Relaxed structures: Ba2PdAg3Sb4

One point defect at a time was put into Ba2PdAg3Sb4: Ba vacancy; Ag interstitial; H interstitial. The perfect cell has 30 atoms. Its lattice was held, and the atoms relaxed.

Ba2PdAg3Sb4 (P-4m2), relaxed in r2SCAN:
{"group": "P-4m2", "cell": {"a": 4.835, "c": 11.371}, "sites": [["Ag", "1b", 0.5, 0.5, 0], ["Ag", "2g", 0, 0.5, 0.3638], ["Ba", "2g", 0, 0.5, 0.7607], ["Pd", "1a", 0, 0, 0], ["Sb", "1c", 0.5, 0.5, 0.5], ["Sb", "1d", 0, 0, 0.5], ["Sb", "2g", 0, 0.5, 0.1216]]}

A neutral Ba vacancy in Ba2PdAg3Sb4 (P-4m2), 30-atom cell, relaxed in r2SCAN:
29
Lattice="4.8353 4.8353 0 -9.6706 4.8353 0 0 0 11.3707" pbc="T T T"
Ag -2.407 2.375 0.027
Ag 2.407 2.461 0.027
Pd -4.835 4.835 0.012
Ag -2.418 7.253 0.018
Sb -2.383 4.812 1.366
Sb 2.418 4.835 1.402
Sb -7.287 4.858 1.366
Ba 0.021 7.238 2.735
Ba -4.857 7.268 2.735
Ag -7.259 4.835 4.123
Ag -2.412 4.836 4.123
Ag 2.418 4.835 4.133
Sb -0.006 0.028 5.666
Sb -2.388 2.416 5.656
Sb 2.388 2.42 5.656
Sb -4.835 4.835 5.702
Sb 0.006 4.807 5.666
Sb -2.418 7.253 5.699
Ag 0.034 7.225 7.216
Ag -4.869 7.281 7.216
Ag 0 2.418 7.267
Ba -7.263 4.838 8.648
Ba -2.407 4.832 8.648
Ba 2.418 4.835 8.636
Sb -4.835 2.44 9.992
Sb 0 2.418 10.029
Sb -4.835 7.23 9.992
Pd 4.772 4.783 11.357
Pd 0.063 4.888 11.357

A neutral Ba vacancy in Ba2PdAg3Sb4 (P-4m2), 30-atom cell, relaxed in PBEsol:
29
Lattice="4.7669 4.7669 0 -9.5338 4.7669 0 0 0 11.226" pbc="T T T"
Ag -2.406 2.307 0.01
Ag 2.406 2.46 0.01
Pd -4.767 4.767 0.016
Ag -2.383 7.15 0.029
Sb -2.328 4.723 1.336
Sb -7.206 4.81 1.336
Sb 2.383 4.767 1.43
Ba 0.016 7.141 2.701
Ba -4.783 7.16 2.701
Ag -7.152 4.763 4.056
Ag -2.381 4.771 4.056
Ag 2.383 4.767 4.115
Sb 0.007 0.021 5.599
Sb -2.36 2.394 5.59
Sb 2.36 2.373 5.59
Sb -0.007 4.746 5.599
Sb -4.767 4.767 5.62
Sb -2.383 7.15 5.619
Ag 0.024 7.131 7.125
Ag -4.791 7.169 7.125
Ag 0 2.383 7.186
Ba -7.166 4.774 8.539
Ba -2.368 4.759 8.539
Ba 2.383 4.767 8.507
Sb -4.782 2.417 9.851
Sb 0 2.383 9.921
Sb -4.752 7.117 9.851
Pd 4.681 4.699 11.208
Pd 0.086 4.835 11.208

A neutral Ag interstitial in Ba2PdAg3Sb4 (P-4m2), 30-atom cell, relaxed in r2SCAN:
31
Lattice="4.8353 4.8353 0 -9.6706 4.8353 0 0 0 11.3707" pbc="T T T"
Ag -2.397 2.536 0.101
Ag 2.392 2.52 0.061
Pd -0.053 4.687 0.133
Ag -2.417 7.415 0.12
Ag -4.815 9.647 0.109
Pd -4.808 4.505 0.244
Sb -2.429 4.945 1.471
Sb 2.34 4.906 1.523
Sb -7.164 4.961 1.546
Ba -4.837 2.426 2.824
Ba -0.009 2.445 2.843
Ba -4.823 7.288 2.842
Ag -2.427 4.833 4.198
Ag 2.412 4.806 4.255
Ag -7.24 4.865 4.269
Sb -2.475 2.417 5.731
Sb -0.044 4.845 5.75
Sb -2.375 7.249 5.735
Sb 0.007 0.007 5.78
Sb -4.802 4.819 5.764
Sb -7.25 7.253 5.789
Ag -0.079 2.476 7.23
Ag -4.766 7.192 7.245
Ag -0.011 7.239 7.344
Pd -9.643 4.836 8.52
Ba 2.082 4.8 8.702
Ba -6.865 4.828 8.785
Ba -2.448 4.822 8.767
Sb -0.056 2.384 9.996
Sb -4.786 7.257 10.025
Sb 0.003 7.103 10.117

A neutral Ag interstitial in Ba2PdAg3Sb4 (P-4m2), 30-atom cell, relaxed in PBEsol:
31
Lattice="4.7669 4.7669 0 -9.5338 4.7669 0 0 0 11.226" pbc="T T T"
Ag -2.313 2.481 0.115
Ag 2.416 2.475 0.06
Pd -0.095 4.663 0.13
Ag -2.341 7.285 0.124
Ag -4.807 9.481 0.109
Pd -4.776 4.605 0.165
Sb 2.272 4.829 1.496
Sb -7.11 4.876 1.519
Sb -2.424 4.864 1.464
Ba -4.776 2.405 2.777
Ba -0.016 2.401 2.808
Ba -4.765 7.178 2.816
Ag 2.371 4.735 4.192
Ag -7.144 4.793 4.208
Ag -2.39 4.767 4.152
Sb -2.431 2.376 5.656
Sb 2.383 2.382 5.718
Sb -4.737 4.742 5.683
Sb -0.036 4.78 5.674
Sb -2.346 7.148 5.665
Sb -4.769 9.527 5.703
Ag -0.07 2.44 7.15
Ag -4.705 7.065 7.166
Ag -0.003 7.14 7.255
Pd -4.749 9.509 8.426
Ba 2.048 4.749 8.603
Ba -2.379 4.752 8.647
Ba -6.779 4.75 8.651
Sb -0.002 2.344 9.885
Sb -4.682 7.094 9.918
Sb 0.039 7.057 10.002

A neutral H interstitial in Ba2PdAg3Sb4 (P-4m2), 30-atom cell, relaxed in r2SCAN:
31
Lattice="4.8353 4.8353 0 -9.6706 4.8353 0 0 0 11.3707" pbc="T T T"
Ag -2.434 2.361 0.062
Pd -4.892 4.707 0.087
Pd -0.045 4.989 0.098
Ag -7.191 7.278 0.052
Ag -2.28 7.26 0.077
Sb -7.296 4.845 1.439
Sb -2.451 4.815 1.429
Sb 2.373 4.824 1.493
Ba -4.843 7.252 2.749
Ba -0.006 2.407 2.755
Ba -0.009 7.253 2.828
Ag -7.278 4.842 4.187
Ag -2.422 4.833 4.184
Ag 2.442 4.823 4.233
Sb -2.397 2.422 5.741
Sb -0.005 4.81 5.728
Sb -4.842 4.861 5.725
Sb -2.445 7.255 5.733
Sb -9.658 4.831 5.783
Sb -7.252 7.241 5.765
Ag -4.84 2.421 7.218
Ag -0.002 2.426 7.332
Ag -4.83 7.24 7.336
Ba -7.215 4.836 8.705
Ba -2.402 4.839 8.684
Ba 2.403 4.83 8.667
H 0.043 0.048 9.67
Sb -4.788 2.423 9.961
Sb 0.014 2.541 10.099
Sb -4.758 7.135 10.1
Pd 4.69 4.827 11.268

A neutral H interstitial in Ba2PdAg3Sb4 (P-4m2), 30-atom cell, relaxed in PBEsol:
31
Lattice="4.7669 4.7669 0 -9.5338 4.7669 0 0 0 11.226" pbc="T T T"
Ag -2.321 2.339 0.057
Pd -4.897 4.666 0.081
Pd -0.103 4.894 0.085
Ag -7.029 7.156 0.053
Ag -2.207 7.162 0.08
Sb -7.252 4.775 1.425
Sb -2.471 4.753 1.405
Sb 2.3 4.752 1.45
Ba -0.022 2.379 2.727
Ba -4.791 7.149 2.73
Ba -0.018 7.15 2.783
Ag -7.18 4.775 4.139
Ag -2.394 4.766 4.125
Ag 2.398 4.759 4.159
Sb -2.372 2.388 5.666
Sb -9.532 4.766 5.706
Sb -4.775 4.786 5.655
Sb -0.008 4.751 5.656
Sb -7.152 7.147 5.689
Sb -2.403 7.151 5.66
Ag -4.77 2.388 7.144
Ag -0.002 2.391 7.233
Ag -4.759 7.142 7.234
Ba -7.104 4.77 8.591
Ba -2.353 4.774 8.576
Ba 2.38 4.765 8.561
H -9.495 4.753 9.549
Sb -4.67 2.395 9.85
Sb 0.07 2.502 9.962
Sb -4.644 7.044 9.963
Pd 4.621 4.769 11.171
